Crystal record: Cu2CrF5 (C2/c)

The starting structure is that of Li2VF5 (C2/c), with V replaced by Cr, and Li replaced by Cu.

VASP relaxed the atoms and the lattice in PBE+U, with PBE PAW potentials (F, Cr_pv, Cu), a 520 eV cutoff, Gaussian smearing of 0.05 eV, U = 3.7 eV on Cr d and 5×5×3 k-points along the computed cell's own vectors. r2SCAN was run once at that geometry, with no U, from the same starting spins. Its potential for Cr has the 3p shell in the core. The spins are collinear and spin–orbit coupling is left out, so no moment has an orbital part. An atom's moment is the part within a sphere round it, so the atoms' moments needn't add up to the cell's. In a test, such moments on V to Ni lay typically 0.2 to 0.4 μB from measured ordered moments. In a test, a search of spin orders like the one below ended with antiparallel spins for three in four known antiferromagnets, and with parallel ones for seven in eight ferromagnets.

Computing times, on virtual CPUs of a shared Intel Xeon server
Method | k-points | Work | Runs | Total CPU time
PBE+U (VASP) | 5×5×3 | 1 cell of 16 atoms, relaxed | 5 | 3.2 h
r2SCAN (VASP) | 5×5×3 | 1 cell of 16 atoms, fixed geometry | 1 | 3.1 h
A total includes any relaxation, mostly from another method's geometry, and further runs for band edges, spin states, other properties or references, whose cells and meshes can differ.

A machine-learned potential finds that the relaxed structure, once disturbed, distorts and gains about 59 meV per atom or more. In a metal, r2SCAN tends to overstate moments. The PBE+U formation energy is against the pure elements, each relaxed by the same method but with no U on Cr. It includes the fitted corrections of Wang et al. (2021) that the Materials Project uses: −0.462 eV for each F and −1.999 eV for each Cr. In a test on known compounds, such values lay typically 0.05 eV per atom from measured enthalpies, and over 0.18 in one case of ten. It doesn't show whether the crystal is stable against other compounds.

Property | Method and value
Net spin moment of the 16-atom cell | PBE+U gives 6.00 μB, r2SCAN gives 6.00 μB
Formation energy | PBE+U gives −2.061 eV/atom
Volume | PBE+U gives 12.54 Å³ per atom

In PBE+U the state given has parallel spins, and no gap or one of under 0.1 eV. Its spins started with sizes of 4 μB on Cr and 1 μB on Cu. The crystal was first relaxed from a start with parallel spins, and one other pattern of signs was then tried at that geometry. The first state is the one given. The other had antiparallel spins that cancel, and lay 2 meV per atom of Cr above it. So small a difference leaves the true order open. The relaxation kept the symmetry of the atoms and their starting spins. Any distortions of under 0.02 Å were then averaged out.

The crystal is monoclinic, C2/c (No. 15), with a = 10.324 Å, b = 5.499 Å, c = 7.532 Å, β = 110.2°. These and the sites are of the conventional cell, and the computed one has 16 atoms.

Element | Site | Position | Spin moment in PBE+U (μB) | Spin moment in r2SCAN (μB)
F | 4e | 0, 0.1062, 3/4 | −0.01 | 0.00
F | 8f | 0.1042, 0.6958, 0.0088 | −0.01 | 0.00
F | 8f | 0.1715, 0.1733, 0.1265 | 0.00 | 0.01
Cr | 4a | 0, 0, 0 | 3.01 | 2.96
Cu | 8f | 0.1327, 0.4899, 0.2885 | −0.04 | −0.04